Relaxed structures: Ba4SbTe2Cl

Films of Ba4SbTe2Cl with (100) faces were cut to different thicknesses. Each has the bulk's composition, and bare surfaces. Indices refer to the conventional cell of the ordered crystal (I4/mmm). On the tetragonal axes of the simpler crystal in which Cl and Sb aren't told apart, (100) is of the type {110}. The in-plane lattice was held at the bulk's, and all atoms relaxed.

Ba4SbTe2Cl (I4/mmm), relaxed in PBEsol:
{"group": "I4/mmm", "cell": {"a": 6.853, "c": 13.755}, "sites": [["Ba", "4c", 0, 0.5, 0], ["Ba", "4e", 0, 0, 0.2459], ["Cl", "2b", 0, 0, 0.5], ["Sb", "2a", 0, 0, 0], ["Te", "4d", 0, 0.5, 0.25]]}

Ba4SbTe2Cl (I4/mmm), relaxed in r2SCAN+D3(BJ)-ATM:
{"group": "I4/mmm", "cell": {"a": 6.934, "c": 13.936}, "sites": [["Ba", "4c", 0, 0.5, 0], ["Ba", "4e", 0, 0, 0.2445], ["Cl", "2b", 0, 0, 0.5], ["Sb", "2a", 0, 0, 0], ["Te", "4d", 0, 0.5, 0.25]]}

The (100) surface of Ba4SbTe2Cl (I4/mmm), 3.4 Å film, relaxed in HSE06:
8
Lattice="14.0216 0 0 0 6.9563 0 0 0 13" pbc="T T F"
Ba 0 0 6.5
Te 3.334 0 6.5
Ba 7.011 0 6.5
Te 10.688 0 6.5
Cl 0 3.478 6.5
Ba 3.737 3.478 6.5
Sb 7.011 3.478 6.5
Ba 10.285 3.478 6.5

The (100) surface of Ba4SbTe2Cl (I4/mmm), 3.4 Å film, relaxed in PBEsol:
8
Lattice="13.7548 0 0 0 6.8533 0 0 0 13" pbc="T T F"
Ba 0 0 6.5
Te 3.295 0 6.5
Ba 6.877 0 6.5
Te 10.46 0 6.5
Cl 0 3.427 6.5
Ba 3.625 3.427 6.5
Sb 6.877 3.427 6.5
Ba 10.129 3.427 6.5

The (100) surface of Ba4SbTe2Cl (I4/mmm), 3.4 Å film, relaxed in r2SCAN:
8
Lattice="14.0191 0 0 0 6.9689 0 0 0 13" pbc="T T F"
Ba 0 0 6.5
Te 3.339 0 6.5
Ba 7.01 0 6.5
Te 10.68 0 6.5
Cl 0 3.484 6.5
Ba 3.722 3.484 6.5
Sb 7.01 3.484 6.5
Ba 10.297 3.484 6.5

The (100) surface of Ba4SbTe2Cl (I4/mmm), 3.4 Å film, relaxed in r2SCAN+D3(BJ)-ATM:
8
Lattice="13.9352 0 0 0 6.9344 0 0 0 13" pbc="T T F"
Ba 0 0 6.5
Te 3.324 0 6.5
Ba 6.968 0 6.5
Te 10.611 0 6.5
Cl 0 3.467 6.5
Ba 3.686 3.467 6.5
Sb 6.968 3.467 6.5
Ba 10.249 3.467 6.5

The (100) surface of Ba4SbTe2Cl (I4/mmm), 6.9 Å film, relaxed in HSE06:
16
Lattice="14.0216 0 0 0 6.9563 0 0 0 16.4291" pbc="T T F"
Te 3.429 0 6.388
Ba 7.011 0 6.439
Te 10.593 0 6.388
Sb 7.011 3.478 6.426
Ba 3.64 3.478 6.577
Ba 10.381 3.478 6.577
Ba 0 0 6.707
Cl 0 3.478 6.759
Cl 7.011 0 9.671
Ba 7.011 3.478 9.723
Ba 3.371 0 9.852
Ba 10.651 0 9.852
Sb 0 0 10.003
Ba 0 3.478 9.99
Te 3.582 3.478 10.041
Te 10.44 3.478 10.041

The (100) surface of Ba4SbTe2Cl (I4/mmm), 6.9 Å film, relaxed in PBEsol:
16
Lattice="13.7548 0 0 0 6.8533 0 0 0 16.4291" pbc="T T F"
Te 3.379 0 6.415
Te 10.376 0 6.415
Ba 6.877 0 6.474
Sb 6.877 3.427 6.485
Ba 3.528 3.427 6.599
Ba 10.227 3.427 6.599
Ba 0 0 6.694
Cl 0 3.427 6.773
Cl 6.877 0 9.656
Ba 6.877 3.427 9.735
Ba 3.349 0 9.83
Ba 10.406 0 9.83
Sb 0 0 9.944
Ba 0 3.427 9.955
Te 3.498 3.427 10.014
Te 10.257 3.427 10.014

The (100) surface of Ba4SbTe2Cl (I4/mmm), 6.9 Å film, relaxed in r2SCAN:
16
Lattice="14.0191 0 0 0 6.9689 0 0 0 16.4291" pbc="T T F"
Te 3.43 0 6.384
Ba 7.01 0 6.42
Te 10.589 0 6.384
Sb 7.01 3.484 6.424
Ba 3.623 3.484 6.569
Ba 10.397 3.484 6.569
Ba 0 0 6.707
Cl 0 3.484 6.771
Cl 7.01 0 9.658
Ba 7.01 3.484 9.722
Ba 3.387 0 9.86
Ba 10.632 0 9.86
Sb 0 0 10.005
Ba 0 3.484 10.009
Te 3.579 3.484 10.045
Te 10.44 3.484 10.045

The (100) surface of Ba4SbTe2Cl (I4/mmm), 6.9 Å film, relaxed in r2SCAN+D3(BJ)-ATM:
16
Lattice="13.9352 0 0 0 6.9344 0 0 0 16.4291" pbc="T T F"
Te 3.411 0 6.386
Ba 6.968 0 6.407
Te 10.524 0 6.386
Sb 6.968 3.467 6.427
Ba 3.585 3.467 6.571
Ba 10.35 3.467 6.571
Ba 0 0 6.711
Cl 0 3.467 6.778
Cl 6.968 0 9.651
Ba 6.968 3.467 9.718
Ba 3.383 0 9.858
Ba 10.553 0 9.858
Sb 0 0 10.002
Ba 0 3.467 10.023
Te 3.556 3.467 10.043
Te 10.379 3.467 10.043

The (100) surface of Ba4SbTe2Cl (I4/mmm), 10.3 Å film, relaxed in HSE06:
24
Lattice="14.0216 0 0 0 6.9563 0 0 0 19.8582" pbc="T T F"
Te 3.426 0 6.375
Te 10.596 0 6.375
Ba 7.011 0 6.484
Ba 3.675 3.478 6.497
Sb 7.011 3.478 6.493
Ba 10.347 3.478 6.497
Ba 0 0 6.634
Cl 0 3.478 6.679
Sb 0 0 9.929
Ba 3.449 0 9.929
Cl 7.011 0 9.929
Ba 10.573 0 9.929
Ba 0 3.478 9.929
Te 3.505 3.478 9.929
Ba 7.011 3.478 9.929
Te 10.516 3.478 9.929
Ba 0 0 13.224
Cl 0 3.478 13.179
Ba 7.011 0 13.374
Ba 3.675 3.478 13.361
Sb 7.011 3.478 13.365
Ba 10.347 3.478 13.361
Te 3.426 0 13.483
Te 10.596 0 13.483

The (100) surface of Ba4SbTe2Cl (I4/mmm), 10.3 Å film, relaxed in PBEsol:
24
Lattice="13.7548 0 0 0 6.8533 0 0 0 19.8582" pbc="T T F"
Te 3.373 0 6.434
Te 10.382 0 6.434
Ba 3.559 3.427 6.544
Ba 10.196 3.427 6.544
Ba 6.877 0 6.557
Sb 6.877 3.427 6.558
Ba 0 0 6.67
Cl 0 3.427 6.729
Sb 0 0 9.929
Ba 3.425 0 9.929
Cl 6.877 0 9.929
Ba 10.329 0 9.929
Ba 0 3.427 9.929
Te 3.438 3.427 9.929
Ba 6.877 3.427 9.929
Te 10.317 3.427 9.929
Cl 0 3.427 13.129
Ba 0 0 13.188
Ba 6.877 0 13.301
Ba 3.559 3.427 13.314
Sb 6.877 3.427 13.301
Ba 10.196 3.427 13.314
Te 3.373 0 13.424
Te 10.382 0 13.424

The (100) surface of Ba4SbTe2Cl (I4/mmm), 10.3 Å film, relaxed in r2SCAN:
24
Lattice="14.0191 0 0 0 6.9689 0 0 0 19.8582" pbc="T T F"
Te 3.428 0 6.368
Te 10.591 0 6.368
Ba 7.01 0 6.485
Ba 3.659 3.484 6.487
Sb 7.01 3.484 6.494
Ba 10.361 3.484 6.487
Ba 0 0 6.627
Cl 0 3.484 6.681
Sb 0 0 9.929
Ba 3.461 0 9.929
Cl 7.01 0 9.929
Ba 10.558 0 9.929
Ba 0 3.484 9.929
Te 3.504 3.484 9.929
Ba 7.01 3.484 9.929
Te 10.515 3.484 9.929
Ba 0 0 13.231
Cl 0 3.484 13.177
Ba 7.01 0 13.373
Ba 3.659 3.484 13.372
Sb 7.01 3.484 13.364
Ba 10.361 3.484 13.372
Te 3.428 0 13.491
Te 10.591 0 13.491

The (100) surface of Ba4SbTe2Cl (I4/mmm), 10.3 Å film, relaxed in r2SCAN+D3(BJ)-ATM:
24
Lattice="13.9352 0 0 0 6.9344 0 0 0 19.8582" pbc="T T F"
Te 3.409 0 6.378
Te 10.526 0 6.378
Ba 6.968 0 6.491
Ba 3.622 3.467 6.492
Sb 6.968 3.467 6.509
Ba 10.313 3.467 6.492
Ba 0 0 6.634
Cl 0 3.467 6.686
Sb 0 0 9.929
Ba 3.455 0 9.929
Cl 6.968 0 9.929
Ba 10.48 0 9.929
Ba 0 3.467 9.929
Te 3.482 3.467 9.929
Ba 6.968 3.467 9.929
Te 10.453 3.467 9.929
Ba 0 0 13.224
Cl 0 3.467 13.173
Sb 6.968 3.467 13.35
Ba 6.968 0 13.367
Ba 3.622 3.467 13.366
Ba 10.313 3.467 13.366
Te 3.409 0 13.48
Te 10.526 0 13.48

The (100) surface of Ba4SbTe2Cl (I4/mmm), 13.7 Å film, relaxed in HSE06:
32
Lattice="14.0216 0 0 0 6.9563 0 0 0 23.2874" pbc="T T F"
Te 3.427 0 6.321
Te 10.594 0 6.321
Ba 7.011 0 6.446
Ba 3.667 3.478 6.478
Sb 7.011 3.478 6.472
Ba 10.354 3.478 6.478
Ba 0 0 6.642
Cl 0 3.478 6.695
Sb 0 0 9.947
Ba 3.422 0 9.861
Cl 7.011 0 9.891
Ba 10.6 0 9.861
Ba 0 3.478 9.934
Te 3.508 3.478 9.915
Ba 7.011 3.478 9.885
Te 10.514 3.478 9.915
Sb 7.011 3.478 13.341
Ba 0 0 13.402
Te 3.503 0 13.372
Ba 7.011 0 13.354
Te 10.519 0 13.372
Cl 0 3.478 13.397
Ba 3.589 3.478 13.426
Ba 10.432 3.478 13.426
Cl 7.011 0 16.593
Ba 7.011 3.478 16.646
Sb 0 0 16.815
Ba 3.343 0 16.809
Ba 10.678 0 16.809
Ba 0 3.478 16.842
Te 3.584 3.478 16.966
Te 10.438 3.478 16.966

The (100) surface of Ba4SbTe2Cl (I4/mmm), 13.7 Å film, relaxed in PBEsol:
32
Lattice="13.7548 0 0 0 6.8533 0 0 0 23.2874" pbc="T T F"
Te 3.375 0 6.398
Te 10.38 0 6.398
Ba 6.877 0 6.548
Ba 3.552 3.427 6.554
Sb 6.877 3.427 6.577
Ba 10.203 3.427 6.554
Ba 0 0 6.694
Cl 0 3.427 6.775
Ba 3.399 0 9.886
Cl 6.877 0 9.918
Ba 10.355 0 9.886
Te 3.441 3.427 9.945
Ba 6.877 3.427 9.927
Te 10.314 3.427 9.945
Sb 0 0 9.958
Ba 0 3.427 9.97
Te 3.437 0 13.342
Ba 6.877 0 13.317
Te 10.318 0 13.342
Sb 6.877 3.427 13.329
Ba 0 0 13.36
Cl 0 3.427 13.369
Ba 3.478 3.427 13.402
Ba 10.277 3.427 13.402
Cl 6.877 0 16.512
Ba 6.877 3.427 16.594
Sb 0 0 16.71
Ba 3.326 0 16.733
Ba 10.429 0 16.733
Ba 0 3.427 16.739
Te 3.502 3.427 16.89
Te 10.253 3.427 16.89

The (100) surface of Ba4SbTe2Cl (I4/mmm), 13.7 Å film, relaxed in r2SCAN:
32
Lattice="14.0191 0 0 0 6.9689 0 0 0 23.2874" pbc="T T F"
Te 3.429 0 6.309
Te 10.59 0 6.309
Ba 7.01 0 6.44
Ba 3.65 3.484 6.464
Sb 7.01 3.484 6.471
Ba 10.369 3.484 6.464
Ba 0 0 6.633
Cl 0 3.484 6.698
Sb 0 0 9.944
Ba 3.434 0 9.858
Cl 7.01 0 9.888
Ba 10.585 0 9.858
Ba 0 3.484 9.945
Te 3.507 3.484 9.912
Ba 7.01 3.484 9.883
Te 10.512 3.484 9.912
Ba 7.01 0 13.343
Sb 7.01 3.484 13.344
Ba 0 0 13.405
Te 3.503 0 13.375
Te 10.516 0 13.375
Cl 0 3.484 13.399
Ba 3.575 3.484 13.43
Ba 10.444 3.484 13.43
Cl 7.01 0 16.589
Ba 7.01 3.484 16.654
Sb 0 0 16.817
Ba 3.36 0 16.823
Ba 10.659 0 16.823
Ba 0 3.484 16.848
Te 3.581 3.484 16.979
Te 10.438 3.484 16.979

The (100) surface of Ba4SbTe2Cl (I4/mmm), 13.7 Å film, relaxed in r2SCAN+D3(BJ)-ATM:
32
Lattice="13.9352 0 0 0 6.9344 0 0 0 23.2874" pbc="T T F"
Te 3.41 0 6.325
Te 10.525 0 6.325
Ba 6.968 0 6.451
Ba 3.613 3.467 6.48
Sb 6.968 3.467 6.495
Ba 10.323 3.467 6.48
Ba 0 0 6.648
Cl 0 3.467 6.718
Ba 3.427 0 9.864
Cl 6.968 0 9.897
Ba 10.508 0 9.864
Te 3.485 3.467 9.921
Ba 6.968 3.467 9.892
Te 10.45 3.467 9.921
Sb 0 0 9.95
Ba 0 3.467 9.962
Ba 6.968 0 13.325
Sb 6.968 3.467 13.337
Ba 0 0 13.395
Te 3.482 0 13.366
Te 10.453 0 13.366
Cl 0 3.467 13.39
Ba 3.541 3.467 13.423
Ba 10.395 3.467 13.423
Cl 6.968 0 16.57
Ba 6.968 3.467 16.64
Sb 0 0 16.792
Ba 3.355 0 16.807
Ba 10.58 0 16.807
Ba 0 3.467 16.836
Te 3.558 3.467 16.962
Te 10.377 3.467 16.962
